Computed properties of MnHfAs2 (P-3m1)

The starting structure is a calculated one from the Open Quantum Materials Database.

Method
Our DFT code relaxed the cell in PBEsol, with our DFT code's soft PAW datasets, plane waves to 420 eV, Gaussian smearing of 0.1 eV. That geometry also served for mBEEF (VASP). A copy was also relaxed with the machine-learned potential PET-OMat-S and r2SCAN (our DFT code).

Computing times, on virtual CPUs of a shared AMD EPYC server
Method | k-points | One run
PBEsol (our DFT code) | 12×12×3 | 68 s on 1 CPU
r2SCAN (our DFT code) | 12×12×3 | 64 s on 1 CPU
mBEEF (VASP) | 12×12×3 | not given
HSE06 (our DFT code) | 11×11×3 | 46 s on 16 CPUs
PET-OMat-S | n/a | under 1 s on 1 CPU
PBEsol+DMFT (w2dynamics) | 10×10×4 | not given
One run is the wall time to compute the 8-atom cell from scratch, at fixed geometry with those k-points, plus any analysis of its bands, orbitals and charges, which differs between methods. DMFT's k-points and times are for primitive cells, which can have fewer atoms, and one run covers its bands and all the iterations of its loop.

The formation energy's elemental references include antiferromagnetic fcc Mn. mBEEF is a meta-GGA that was fitted to molecules, solids and adsorption together. The density of states is a broadened average over interpolated bands, and can be 20% or more from the value at the Fermi level itself. Bulk MnHfAs2 was computed with parallel spins. At its relaxed geometry under PBEsol, the lower of two antiparallel starts ends within 15 meV per magnetic atom, so the true order is left open.

Properties
Method | Formation energy (eV/atom) | Bulk modulus (GPa) | Density of states within 0.4 eV of E_F (states/eV per atom) | Shear modulus (GPa)
PBEsol | −0.571 | 87 | 0.50 | 58
PET-OMat-S | −0.564 | 73 | n/a | 49
r2SCAN | −0.817 | 87 | 0.32 | 60
mBEEF | n/a | n/a | 0.35 | n/a

Stability
At 0 K, PBEsol finds no imaginary vibration at the zone centre.

Structure
The crystal is trigonal (P-3m1). Its primitive cell in extended XYZ format, in Å:
8
Lattice="3.6772 0 0 -1.8386 3.1845 0 0 0 11.9357" pbc="T T T"
Mn 0 2.123 4.622
Mn 1.839 1.062 7.313
As 0 0 0
As 0 0 5.968
As 0 2.123 8.689
As 1.839 1.062 3.246
Hf 0 2.123 1.568
Hf 1.839 1.062 10.367